Hexagonal Nd5Co21B4 from first principles

The starting structure is Materials Project mp-505807.

Method
VASP relaxed the atoms and the lattice in PBE, with PBE PAW potentials (B, Co, Nd_3), a 520 eV cutoff, Gaussian smearing of 0.1 eV and 6×6×2 k-points along the computed cell's own vectors. The spins are collinear and spin–orbit coupling is left out, so no moment has an orbital part. An atom's moment is the part within a sphere round it, so the atoms' moments needn't add up to the cell's. In a test, such moments on V to Ni lay typically 0.2 to 0.4 μB from measured ordered moments.

Computing times, on virtual CPUs of a shared Intel Xeon server
Method | k-points | Work | Runs | Total CPU time
PBE (VASP) | 6×6×2 | 1 cell of 30 atoms, relaxed | 2 | 3 h
A total includes any relaxation, mostly from another method's geometry, and further runs for band edges, spin states, other properties or references, whose cells and meshes can differ.

The 4f electrons of Nd are frozen in the core, as in Nd³⁺, so no computed moment includes theirs. By Hund's rules the free ion has 3.27 μB, from spin and orbit together, and a crystal's field can lower that. The PBE formation energy is against the pure elements, each relaxed by the same method, and has no fitted corrections. In a test on known compounds, such values lay typically 0.05 eV per atom from measured enthalpies, and over 0.18 in one case of ten. It doesn't show whether the crystal is stable against other compounds.

Structure
The crystal is hexagonal (P6/mmm). Its 30-atom cell in fractional coordinates:
a, b, c = 5.085, 5.085, 17.558 Å; α, β, γ = 90°, 90°, 120°
B 0.3333 0.6667 0.3054
B 0.6667 0.3333 0.3054
B 0.6667 0.3333 0.6946
B 0.3333 0.6667 0.6946
Co 0.3333 0.6667 0.5
Co 0.6667 0.3333 0.5
Co 0.3333 0.6667 0.1108
Co 0.6667 0.3333 0.1108
Co 0.6667 0.3333 0.8892
Co 0.3333 0.6667 0.8892
Co 0 0.5 0.2233
Co 0.5 0 0.2233
Co 0.5 0.5 0.2233
Co 0 0.5 0.7767
Co 0.5 0 0.7767
Co 0.5 0.5 0.7767
Co 0 0.5 0.3876
Co 0.5 0 0.3876
Co 0.5 0.5 0.3876
Co 0 0.5 0.6124
Co 0.5 0 0.6124
Co 0.5 0.5 0.6124
Co 0 0.5 0
Co 0.5 0 0
Co 0.5 0.5 0
Nd 0 0 0.5
Nd 0 0 0.1082
Nd 0 0 0.8918
Nd 0 0 0.3051
Nd 0 0 0.6949

Spin moments in μB, without the 4f electrons of Nd, in the same order of atoms:
PBE: −0.04 −0.04 −0.04 −0.04 1.65 1.65 1.62 1.62 1.62 1.62 0.79 0.79 0.79 0.79 0.79 0.79 0.77 0.77 0.77 0.77 0.77 0.77 1.53 1.53 1.53 −0.14 −0.19 −0.19 −0.14 −0.14

Results
Net spin moment of the 30-atom cell, without the 4f electrons of Nd: PBE gives 21.67 μB
Formation energy: PBE gives −0.178 eV/atom
Volume: PBE gives 13.11 Å³ per atom

In PBE the state given has parallel spins, and no gap or one of under 0.1 eV. Its spins started with sizes of 2.5 μB on Co. The crystal was relaxed from a start with parallel spins. No other order was tried, so the true one is left open. The relaxation kept the symmetry of the atoms and their starting spins. Any distortions of under 0.02 Å were then averaged out.

Experiment
The measured lattice constant a is 5.0987 Å (Chu et al., 2001), while PBE gives 5.085 Å. The measured lattice constant c is 17.6523 Å (Chu et al., 2001), while PBE gives 17.558 Å. The measured saturation moment per atom is 1.037 μB (quoted by Szajek, 2006; it includes the orbital moment).